Relaxed structures: SnGeSi2O8

A uniaxial stress strained SnGeSi2O8 along [001]. Positive strain is tensile. Indices refer to the conventional cell of the ordered crystal (Pm). The atoms and the rest of the lattice relaxed, so that the only stress is the imposed one.

SnGeSi2O8 (Pm), +0.8% uniaxial strain along [001], relaxed in r2SCAN (VASP):
{"group": "Pm", "cell": {"a": 4.338, "b": 2.859, "c": 8.933, "beta": 90.09}, "sites": [["Ge", "1b", 0.5002, 0.5, 0.3561], ["O", "1a", 0.3002, 0, 0.9812], ["O", "1a", 0.3064, 0, 0.4515], ["O", "1a", 0.6829, 0, 0.805], ["O", "1a", 0.7092, 0, 0.2615], ["O", "1b", 0.1833, 0.5, 0.2075], ["O", "1b", 0.2308, 0.5, 0.7428], ["O", "1b", 0.7808, 0.5, 0.5211], ["O", "1b", 0.8026, 0.5, 0.0297], ["Si", "1a", 0.9997, 0, 0.1186], ["Si", "1b", 0.5013, 0.5, 0.8926], ["Sn", "1a", 0.0025, 0, 0.6322]]}

SnGeSi2O8 (Pm), +0.8% uniaxial strain along [001], relaxed in PBEsol (GPAW):
{"group": "Pm", "cell": {"a": 4.353, "b": 2.87, "c": 8.971, "beta": 90.12}, "sites": [["Ge", "1b", 0.5003, 0.5, 0.3566], ["O", "1a", 0.3003, 0, 0.9803], ["O", "1a", 0.305, 0, 0.4518], ["O", "1a", 0.6837, 0, 0.8047], ["O", "1a", 0.7098, 0, 0.2625], ["O", "1b", 0.1841, 0.5, 0.2073], ["O", "1b", 0.2298, 0.5, 0.7414], ["O", "1b", 0.781, 0.5, 0.5226], ["O", "1b", 0.8027, 0.5, 0.0301], ["Si", "1a", 0, 0, 0.1185], ["Si", "1b", 0.5012, 0.5, 0.8921], ["Sn", "1a", 0.0021, 0, 0.6321]]}

SnGeSi2O8 (Pm), +1.6% uniaxial strain along [001], relaxed in r2SCAN (VASP):
{"group": "Pm", "cell": {"a": 4.322, "b": 2.854, "c": 9.004, "beta": 90.08}, "sites": [["Ge", "1b", 0.5, 0.5, 0.3559], ["O", "1a", 0.2989, 0, 0.9804], ["O", "1a", 0.3041, 0, 0.4504], ["O", "1a", 0.685, 0, 0.8062], ["O", "1a", 0.7106, 0, 0.2623], ["O", "1b", 0.185, 0.5, 0.2064], ["O", "1b", 0.2324, 0.5, 0.7422], ["O", "1b", 0.7788, 0.5, 0.5221], ["O", "1b", 0.8012, 0.5, 0.0307], ["Si", "1a", 0.9998, 0, 0.1184], ["Si", "1b", 0.5016, 0.5, 0.8927], ["Sn", "1a", 0.0026, 0, 0.6323]]}

SnGeSi2O8 (Pm), +1.6% uniaxial strain along [001], relaxed in PBEsol (GPAW):
{"group": "Pm", "cell": {"a": 4.336, "b": 2.866, "c": 9.042, "beta": 90.1}, "sites": [["Ge", "1b", 0.5001, 0.5, 0.3565], ["O", "1a", 0.2989, 0, 0.9794], ["O", "1a", 0.3025, 0, 0.4507], ["O", "1a", 0.686, 0, 0.8058], ["O", "1a", 0.7114, 0, 0.2633], ["O", "1b", 0.1861, 0.5, 0.2061], ["O", "1b", 0.2316, 0.5, 0.7407], ["O", "1b", 0.7788, 0.5, 0.5236], ["O", "1b", 0.8011, 0.5, 0.0311], ["Si", "1a", 0.0001, 0, 0.1184], ["Si", "1b", 0.5014, 0.5, 0.8922], ["Sn", "1a", 0.0021, 0, 0.6322]]}

SnGeSi2O8 (Pm), +2.4% uniaxial strain along [001], relaxed in r2SCAN (VASP):
{"group": "Pm", "cell": {"a": 4.306, "b": 2.85, "c": 9.075, "beta": 90.06}, "sites": [["Ge", "1b", 0.4997, 0.5, 0.3558], ["O", "1a", 0.2978, 0, 0.9796], ["O", "1a", 0.302, 0, 0.4494], ["O", "1a", 0.6871, 0, 0.8073], ["O", "1a", 0.7119, 0, 0.263], ["O", "1b", 0.1867, 0.5, 0.2054], ["O", "1b", 0.2339, 0.5, 0.7417], ["O", "1b", 0.7769, 0.5, 0.523], ["O", "1b", 0.7998, 0.5, 0.0316], ["Si", "1a", 0.9999, 0, 0.1183], ["Si", "1b", 0.5018, 0.5, 0.8929], ["Sn", "1a", 0.0026, 0, 0.6323]]}

SnGeSi2O8 (Pm), +2.4% uniaxial strain along [001], relaxed in PBEsol (GPAW):
{"group": "Pm", "cell": {"a": 4.319, "b": 2.861, "c": 9.114, "beta": 90.09}, "sites": [["Ge", "1b", 0.4999, 0.5, 0.3564], ["O", "1a", 0.2976, 0, 0.9785], ["O", "1a", 0.3002, 0, 0.4496], ["O", "1a", 0.6882, 0, 0.8069], ["O", "1a", 0.7129, 0, 0.264], ["O", "1b", 0.1879, 0.5, 0.205], ["O", "1b", 0.2332, 0.5, 0.7401], ["O", "1b", 0.7767, 0.5, 0.5245], ["O", "1b", 0.7996, 0.5, 0.032], ["Si", "1a", 0.0002, 0, 0.1183], ["Si", "1b", 0.5016, 0.5, 0.8923], ["Sn", "1a", 0.0021, 0, 0.6323]]}

SnGeSi2O8 (Pm), +2.4% uniaxial strain along [001], other dimensions held, relaxed in r2SCAN (VASP):
{"group": "Pm", "cell": {"a": 4.355, "b": 2.863, "c": 9.075, "beta": 90.11}, "sites": [["Ge", "1b", 0.5, 0.5, 0.3557], ["O", "1a", 0.2994, 0, 0.9804], ["O", "1a", 0.3066, 0, 0.4504], ["O", "1a", 0.6832, 0, 0.8063], ["O", "1a", 0.7097, 0, 0.2621], ["O", "1b", 0.1838, 0.5, 0.2062], ["O", "1b", 0.2307, 0.5, 0.7424], ["O", "1b", 0.7814, 0.5, 0.5222], ["O", "1b", 0.8016, 0.5, 0.0307], ["Si", "1a", 0.9997, 0, 0.1183], ["Si", "1b", 0.5013, 0.5, 0.8928], ["Sn", "1a", 0.0025, 0, 0.6325]]}

SnGeSi2O8 (Pm), +2.4% uniaxial strain along [001], other dimensions held, relaxed in PBEsol (GPAW):
{"group": "Pm", "cell": {"a": 4.371, "b": 2.875, "c": 9.114, "beta": 90.13}, "sites": [["Ge", "1b", 0.5001, 0.5, 0.3563], ["O", "1a", 0.2995, 0, 0.9795], ["O", "1a", 0.3053, 0, 0.4507], ["O", "1a", 0.6839, 0, 0.8059], ["O", "1a", 0.7103, 0, 0.263], ["O", "1b", 0.1847, 0.5, 0.206], ["O", "1b", 0.2297, 0.5, 0.7409], ["O", "1b", 0.7817, 0.5, 0.5235], ["O", "1b", 0.8018, 0.5, 0.031], ["Si", "1a", 0, 0, 0.1183], ["Si", "1b", 0.5011, 0.5, 0.8923], ["Sn", "1a", 0.002, 0, 0.6324]]}
